Monoclinic Bi2InS4I from first principles

The starting structure is a calculated one, made by putting other elements into a structure from the Materials Project or the Crystallography Open Database and relaxing it with the learned potential PET-OMat.

The geometry is from r2SCAN (VASP, 450 eV cutoff) under symmetry constraints. Single-point runs followed with the hybrid HSE06 (VASP). Values from PBEsol (VASP) follow a separate relaxation.

Computing times, on virtual CPUs of a shared Intel Xeon server
Method | k-points | One run
r2SCAN (VASP) | 7×7×3 | not given
r2SCAN (GPAW) | 7×7×3 | 7.6 min on 8 CPUs
PBEsol (VASP) | 7×7×3 | not given
rSCAN (GPAW) | 7×7×3 | 7.7 min on 8 CPUs
TASK (GPAW) | 7×7×3 | 4.8 min on 6 CPUs
r2SCAN50 (VASP) | 4×4×2 | not given
HSE06 (VASP) | 4×4×2 | not given
One run is the wall time to compute the 8-atom cell from scratch, at fixed geometry with those k-points, plus any analysis of its bands, orbitals and charges, which differs between methods. Semilocal runs correct the energies, forces and stresses of HSE06 (VASP) for a coarse k-mesh, and a single run's time leaves them out.

Spin-orbit coupling is left out of the properties listed below, though the crystal holds Bi and I. The formation energy's elemental references include the I2 molecule and the S8 molecule. The HSE06 k-mesh is coarse, which can put its gap about 0.05 eV off.

Monoclinic, C2/m (No. 12), with a = 12.722 Å, b = 3.954 Å, c = 9.867 Å, β = 116.8°
S 4i (0.1660, 0, 0.272), 4i (0.3821, 0, 0.059)
In 2a (0, 0, 0)
I 2d (0, 1/2, 1/2)
Bi 4i (0.2094, 0, 0.772)

In has 6 S at 2.56 to 2.70 Å; Bi has 2 I at 3.43 and 3 S at 2.69 Å.

Property | Method and value
Band gap (eV) | r2SCAN gives 1.63, HSE06 gives 2.06, PBEsol gives 1.43
Formation energy (eV/atom) | r2SCAN gives −0.576, PBEsol gives −0.504
Volume per atom (Å³) | r2SCAN gives 27.70, PBEsol gives 26.55
Harmonic-mean electron mass (m_e) | r2SCAN gives 0.375, HSE06 gives 0.362, PBEsol gives 0.348
Harmonic-mean hole mass (m_e) | r2SCAN gives 0.78, HSE06 gives 0.76

In r2SCAN the gap is indirect; the valence edge is mainly I p; the conduction edge is mainly Bi p, In s and S p. r2SCAN50 typically makes a semiconductor's gap 2.2 eV too wide. The hybrid r2SCAN50 in the program VASP disagrees on the band gap, giving 4.27 eV.

At 0 K, the machine-learned potential PET-MAD-S 1.6 finds no imaginary vibration in a supercell of 32 atoms.